EuIrGe (Pnma)

The starting structure is that of GdIrGe (Pnma), with Gd replaced by Eu.

VASP relaxed the atoms and the lattice in PBE+U, with PBE PAW potentials (Ge_d, Eu, Ir), a 520 eV cutoff, Gaussian smearing of 0.1 eV, U = 6 eV on Eu f and 4×6×4 k-points along the computed cell's own vectors. The spins are collinear and spin–orbit coupling is left out, so no moment has an orbital part. An atom's moment is the part within a sphere round it, so the atoms' moments needn't add up to the cell's. In a test, a search of spin orders like the one below ended with antiparallel spins for three in four known antiferromagnets, and with parallel ones for seven in eight ferromagnets.

Computing times, on virtual CPUs of a shared server
Method | k-points | Work | Runs | Total CPU time
PBE+U (VASP) | 4×6×4 | 1 cell of 12 atoms, relaxed | 10 | 100 h
A total includes any relaxation, mostly from another method's geometry, and further runs for band edges, spin states, other properties or references, whose cells and meshes can differ.

The PBE+U formation energy is against the pure elements, each relaxed by the same method, and has no fitted corrections. In a test on known compounds, such values lay typically 0.05 eV per atom from measured enthalpies, and over 0.18 in one case of ten. It doesn't show whether the crystal is stable against other compounds.

The crystal is orthorhombic, Pnma (No. 62), with a = 7.493 Å, b = 4.523 Å, c = 7.269 Å. These and the sites are of the conventional cell, and the computed one has 12 atoms.

Element | Site | Position | Spin moment in PBE+U (μB)
Ge | 4c | 0.3129, 1/4, 0.3945 | 0.00
Eu | 4c | 0.0084, 3/4, 0.3234 | 6.71
Ir | 4c | 0.1513, 1/4, 0.0772 | −0.03

Property | Method and value
Net spin moment of the 12-atom cell | PBE+U gives 28.34 μB
Formation energy | PBE+U gives −0.561 eV/atom
Volume | PBE+U gives 20.53 Å³ per atom

In PBE+U the state given has parallel spins, and no gap or one of under 0.1 eV. Its spins started with sizes of 7 μB on Eu. The crystal was first relaxed from a start with parallel spins, and two other patterns of signs were then tried at that geometry. The first state is the one given. The nearest other had antiparallel spins that cancel, and lay 2 meV per atom of Eu above it. So small a difference leaves the true order open. The relaxation kept the symmetry of the atoms and their starting spins. Any distortions of under 0.02 Å were then averaged out.